Relaxed structures: Pb2Cd2SnTe5

In Pb2Cd2SnTe5, every Te atom was replaced by S or Se. Each began in the structure of Pb2Cd2SnTe5, and the atoms and the lattice relaxed within its symmetry.

Pb2Cd2SnS5 (R3m), relaxed in r2SCAN (VASP):
{"group": "R3m", "cell": {"a": 4.051, "c": 49.741}, "sites": [["Cd", "3a", 0, 0, 0.3023], ["Cd", "3a", 0, 0, 0.6963], ["Pb", "3a", 0, 0, 0.0956], ["Pb", "3a", 0, 0, 0.5012], ["S", "3a", 0, 0, 0.2042], ["S", "3a", 0, 0, 0.3925], ["S", "3a", 0, 0, 0.6055], ["S", "3a", 0, 0, 0.7984], ["S", "3a", 0, 0, 0.9991], ["Sn", "3a", 0, 0, 0.9049]]}

Pb2Cd2SnS5 (R3m), relaxed in PBEsol (VASP):
{"group": "R3m", "cell": {"a": 4.01, "c": 49.088}, "sites": [["Cd", "3a", 0, 0, 0.3023], ["Cd", "3a", 0, 0, 0.6962], ["Pb", "3a", 0, 0, 0.0955], ["Pb", "3a", 0, 0, 0.5012], ["S", "3a", 0, 0, 0.2044], ["S", "3a", 0, 0, 0.3923], ["S", "3a", 0, 0, 0.6056], ["S", "3a", 0, 0, 0.7983], ["S", "3a", 0, 0, 0.9991], ["Sn", "3a", 0, 0, 0.905]]}

Pb2Cd2SnSe5 (R3m), relaxed in r2SCAN (VASP):
{"group": "R3m", "cell": {"a": 4.206, "c": 51.557}, "sites": [["Cd", "3a", 0, 0, 0.302], ["Cd", "3a", 0, 0, 0.6965], ["Pb", "3a", 0, 0, 0.0959], ["Pb", "3a", 0, 0, 0.5011], ["Se", "3a", 0, 0, 0.204], ["Se", "3a", 0, 0, 0.393], ["Se", "3a", 0, 0, 0.6052], ["Se", "3a", 0, 0, 0.7986], ["Se", "3a", 0, 0, 0.9992], ["Sn", "3a", 0, 0, 0.9045]]}

Pb2Cd2SnSe5 (R3m), relaxed in PBEsol (VASP):
{"group": "R3m", "cell": {"a": 4.163, "c": 50.877}, "sites": [["Cd", "3a", 0, 0, 0.3021], ["Cd", "3a", 0, 0, 0.6965], ["Pb", "3a", 0, 0, 0.0958], ["Pb", "3a", 0, 0, 0.5011], ["Se", "3a", 0, 0, 0.2041], ["Se", "3a", 0, 0, 0.3928], ["Se", "3a", 0, 0, 0.6053], ["Se", "3a", 0, 0, 0.7985], ["Se", "3a", 0, 0, 0.9991], ["Sn", "3a", 0, 0, 0.9047]]}
